Relaxed structures: In2Al8P5Sb5

In In2Al8P5Sb5, a fraction x of the Sb atoms was replaced by As. Every composition used one cell of 20 atoms with 5 of these sites, and the atoms and the lattice relaxed.

In2Al8P5Sb5 (Cm), relaxed in PBEsol (CP2K):
{"group": "Cm", "cell": {"a": 21.814, "b": 4.186, "c": 11.788, "beta": 105.78}, "sites": [["Al", "2a", 0.1019, 0.5, 0.2753], ["Al", "2a", 0.1146, 0.5, 0.8079], ["Al", "2a", 0.1916, 0, 0.5996], ["Al", "2a", 0.2018, 0, 0.1022], ["Al", "2a", 0.2913, 0.5, 0.9088], ["Al", "2a", 0.3032, 0.5, 0.3911], ["Al", "2a", 0.3901, 0, 0.2165], ["Al", "2a", 0.3928, 0, 0.6721], ["In", "2a", 0.0042, 0, 0.0016], ["In", "2a", 0.0065, 0, 0.5285], ["P", "2a", 0.1071, 0, 0.1708], ["P", "2a", 0.1103, 0, 0.6982], ["P", "2a", 0.2007, 0.5, 0.9885], ["P", "2a", 0.2946, 0, 0.2769], ["P", "2a", 0.3936, 0.5, 0.5638], ["Sb", "2a", 0.0007, 0.5, 0.8471], ["Sb", "2a", 0.0037, 0.5, 0.3729], ["Sb", "2a", 0.1985, 0.5, 0.4677], ["Sb", "2a", 0.2969, 0, 0.7749], ["Sb", "2a", 0.3956, 0.5, 0.0857]]}

In2Al8P5Sb4As (Cm), relaxed in PBE (VASP):
{"group": "Cm", "cell": {"a": 21.692, "b": 4.166, "c": 11.762, "beta": 105.92}, "sites": [["Al", "2a", 0.1012, 0.5, 0.2716], ["Al", "2a", 0.1091, 0.5, 0.8103], ["Al", "2a", 0.1915, 0, 0.6019], ["Al", "2a", 0.2022, 0, 0.1039], ["Al", "2a", 0.2892, 0.5, 0.9072], ["Al", "2a", 0.3046, 0.5, 0.3966], ["Al", "2a", 0.3904, 0, 0.213], ["Al", "2a", 0.3997, 0, 0.6838], ["As", "2a", 0.0018, 0.5, 0.8479], ["In", "2a", 0.0032, 0, 0.9873], ["In", "2a", 0.0067, 0, 0.5269], ["P", "2a", 0.1053, 0, 0.1655], ["P", "2a", 0.1094, 0, 0.7015], ["P", "2a", 0.1988, 0.5, 0.9883], ["P", "2a", 0.2962, 0, 0.2795], ["P", "2a", 0.3957, 0.5, 0.5718], ["Sb", "2a", 0.0037, 0.5, 0.3701], ["Sb", "2a", 0.1972, 0.5, 0.4672], ["Sb", "2a", 0.2985, 0, 0.7752], ["Sb", "2a", 0.3957, 0.5, 0.0805]]}

In2Al8P5Sb4As (Cm), relaxed in PBEsol (CP2K):
{"group": "Cm", "cell": {"a": 21.622, "b": 4.158, "c": 11.711, "beta": 105.9}, "sites": [["Al", "2a", 0.1004, 0.5, 0.2706], ["Al", "2a", 0.1092, 0.5, 0.8109], ["Al", "2a", 0.191, 0, 0.6008], ["Al", "2a", 0.2021, 0, 0.1039], ["Al", "2a", 0.2894, 0.5, 0.9074], ["Al", "2a", 0.3049, 0.5, 0.3962], ["Al", "2a", 0.3906, 0, 0.2135], ["Al", "2a", 0.3996, 0, 0.6834], ["As", "2a", 0.0017, 0.5, 0.848], ["In", "2a", 0.0034, 0, 0.9866], ["In", "2a", 0.007, 0, 0.5286], ["P", "2a", 0.1047, 0, 0.1644], ["P", "2a", 0.1094, 0, 0.7022], ["P", "2a", 0.199, 0.5, 0.989], ["P", "2a", 0.296, 0, 0.2794], ["P", "2a", 0.3961, 0.5, 0.5716], ["Sb", "2a", 0.0038, 0.5, 0.3721], ["Sb", "2a", 0.1971, 0.5, 0.4661], ["Sb", "2a", 0.2982, 0, 0.7746], ["Sb", "2a", 0.3964, 0.5, 0.0807]]}

In2Al8P5Sb2As3 (Cm), relaxed in PBE (VASP):
{"group": "Cm", "cell": {"a": 21.365, "b": 4.093, "c": 11.568, "beta": 105.83}, "sites": [["Al", "2a", 0.1074, 0.5, 0.2847], ["Al", "2a", 0.11, 0.5, 0.8072], ["Al", "2a", 0.1934, 0, 0.5897], ["Al", "2a", 0.2014, 0, 0.1036], ["Al", "2a", 0.2937, 0.5, 0.9139], ["Al", "2a", 0.3003, 0.5, 0.3974], ["Al", "2a", 0.3893, 0, 0.1995], ["Al", "2a", 0.4004, 0, 0.6876], ["As", "2a", 0.0027, 0.5, 0.8543], ["As", "2a", 0.1992, 0.5, 0.4685], ["As", "2a", 0.3933, 0.5, 0.0807], ["In", "2a", 0.0035, 0, 0.5228], ["In", "2a", 0.4996, 0.5, 0.9972], ["P", "2a", 0.1062, 0, 0.1728], ["P", "2a", 0.1099, 0, 0.6931], ["P", "2a", 0.1997, 0.5, 0.9877], ["P", "2a", 0.2963, 0, 0.2781], ["P", "2a", 0.3934, 0.5, 0.5726], ["Sb", "2a", 0.0024, 0.5, 0.3636], ["Sb", "2a", 0.2981, 0, 0.7753]]}

In2Al8P5Sb2As3 (Cm), relaxed in PBEsol (CP2K):
{"group": "Cm", "cell": {"a": 21.303, "b": 4.086, "c": 11.528, "beta": 105.83}, "sites": [["Al", "2a", 0.1069, 0.5, 0.2839], ["Al", "2a", 0.1101, 0.5, 0.8076], ["Al", "2a", 0.1929, 0, 0.5887], ["Al", "2a", 0.2012, 0, 0.1033], ["Al", "2a", 0.294, 0.5, 0.9138], ["Al", "2a", 0.3005, 0.5, 0.3971], ["Al", "2a", 0.3896, 0, 0.1998], ["Al", "2a", 0.4006, 0, 0.6876], ["As", "2a", 0.0027, 0.5, 0.855], ["As", "2a", 0.1991, 0.5, 0.4678], ["As", "2a", 0.394, 0.5, 0.0808], ["In", "2a", 0.0036, 0, 0.5241], ["In", "2a", 0.4996, 0.5, 0.997], ["P", "2a", 0.1055, 0, 0.1718], ["P", "2a", 0.1097, 0, 0.6934], ["P", "2a", 0.2, 0.5, 0.9881], ["P", "2a", 0.2962, 0, 0.2779], ["P", "2a", 0.3937, 0.5, 0.5726], ["Sb", "2a", 0.0025, 0.5, 0.3653], ["Sb", "2a", 0.2978, 0, 0.7746]]}

In2Al8P5SbAs4 (Cm), relaxed in PBE (VASP):
{"group": "Cm", "cell": {"a": 21.143, "b": 4.065, "c": 11.468, "beta": 105.63}, "sites": [["Al", "2a", 0.1047, 0.5, 0.7805], ["Al", "2a", 0.105, 0.5, 0.3106], ["Al", "2a", 0.2017, 0, 0.6001], ["Al", "2a", 0.2106, 0, 0.1083], ["Al", "2a", 0.2964, 0.5, 0.8968], ["Al", "2a", 0.3022, 0.5, 0.403], ["Al", "2a", 0.3922, 0, 0.198], ["Al", "2a", 0.3972, 0, 0.7084], ["As", "2a", 0.2035, 0.5, 0.2292], ["As", "2a", 0.3022, 0, 0.527], ["As", "2a", 0.4967, 0, 0.6309], ["As", "2a", 0.4988, 0, 0.1507], ["In", "2a", 0.4931, 0.5, 0.0042], ["In", "2a", 0.4967, 0.5, 0.4863], ["P", "2a", 0.1072, 0, 0.4267], ["P", "2a", 0.203, 0.5, 0.7172], ["P", "2a", 0.301, 0, 0.0183], ["P", "2a", 0.3904, 0.5, 0.3108], ["P", "2a", 0.3915, 0.5, 0.8205], ["Sb", "2a", 0.1058, 0, 0.9225]]}

In2Al8P5SbAs4 (Cm), relaxed in PBEsol (CP2K):
{"group": "Cm", "cell": {"a": 21.094, "b": 4.058, "c": 11.431, "beta": 105.64}, "sites": [["Al", "2a", 0.1044, 0.5, 0.78], ["Al", "2a", 0.105, 0.5, 0.3109], ["Al", "2a", 0.2016, 0, 0.6004], ["Al", "2a", 0.2105, 0, 0.1081], ["Al", "2a", 0.2964, 0.5, 0.897], ["Al", "2a", 0.3026, 0.5, 0.4037], ["Al", "2a", 0.3923, 0, 0.1978], ["Al", "2a", 0.3978, 0, 0.7092], ["As", "2a", 0.2036, 0.5, 0.2295], ["As", "2a", 0.3023, 0, 0.5277], ["As", "2a", 0.4966, 0, 0.6292], ["As", "2a", 0.4989, 0, 0.1503], ["In", "2a", 0.4929, 0.5, 0.0045], ["In", "2a", 0.4965, 0.5, 0.4854], ["P", "2a", 0.1068, 0, 0.4271], ["P", "2a", 0.2031, 0.5, 0.7174], ["P", "2a", 0.301, 0, 0.018], ["P", "2a", 0.3906, 0.5, 0.3106], ["P", "2a", 0.3919, 0.5, 0.8212], ["Sb", "2a", 0.1052, 0, 0.9223]]}

In2Al8P5As5 (Cm), relaxed in PBE (VASP):
{"group": "Cm", "cell": {"a": 20.976, "b": 4.03, "c": 11.383, "beta": 105.71}, "sites": [["Al", "2a", 0.1046, 0.5, 0.3097], ["Al", "2a", 0.1057, 0.5, 0.7965], ["Al", "2a", 0.2006, 0, 0.6031], ["Al", "2a", 0.2048, 0, 0.0978], ["Al", "2a", 0.2976, 0.5, 0.8977], ["Al", "2a", 0.3005, 0.5, 0.3988], ["Al", "2a", 0.3926, 0, 0.1968], ["Al", "2a", 0.3969, 0, 0.7067], ["As", "2a", 0.1067, 0, 0.9209], ["As", "2a", 0.2011, 0.5, 0.2225], ["As", "2a", 0.3004, 0, 0.5251], ["As", "2a", 0.4991, 0, 0.6381], ["As", "2a", 0.4995, 0, 0.1459], ["In", "2a", 0.4979, 0.5, 0.491], ["In", "2a", 0.4988, 0.5, 0.9993], ["P", "2a", 0.1071, 0, 0.4271], ["P", "2a", 0.2018, 0.5, 0.7221], ["P", "2a", 0.2997, 0, 0.0182], ["P", "2a", 0.3917, 0.5, 0.3122], ["P", "2a", 0.3929, 0.5, 0.8203]]}

In2Al8P5As5 (Cm), relaxed in PBEsol (CP2K):
{"group": "Cm", "cell": {"a": 20.928, "b": 4.023, "c": 11.351, "beta": 105.72}, "sites": [["Al", "2a", 0.1045, 0.5, 0.31], ["Al", "2a", 0.1054, 0.5, 0.7959], ["Al", "2a", 0.2004, 0, 0.6034], ["Al", "2a", 0.2046, 0, 0.0978], ["Al", "2a", 0.2979, 0.5, 0.898], ["Al", "2a", 0.3008, 0.5, 0.3993], ["Al", "2a", 0.3927, 0, 0.1966], ["Al", "2a", 0.3972, 0, 0.7072], ["As", "2a", 0.1061, 0, 0.9207], ["As", "2a", 0.2012, 0.5, 0.2228], ["As", "2a", 0.3004, 0, 0.5257], ["As", "2a", 0.499, 0, 0.6366], ["As", "2a", 0.4996, 0, 0.1452], ["In", "2a", 0.4977, 0.5, 0.4902], ["In", "2a", 0.4988, 0.5, 0.9994], ["P", "2a", 0.1066, 0, 0.4274], ["P", "2a", 0.2019, 0.5, 0.7224], ["P", "2a", 0.2996, 0, 0.0181], ["P", "2a", 0.392, 0.5, 0.3122], ["P", "2a", 0.3935, 0.5, 0.8211]]}
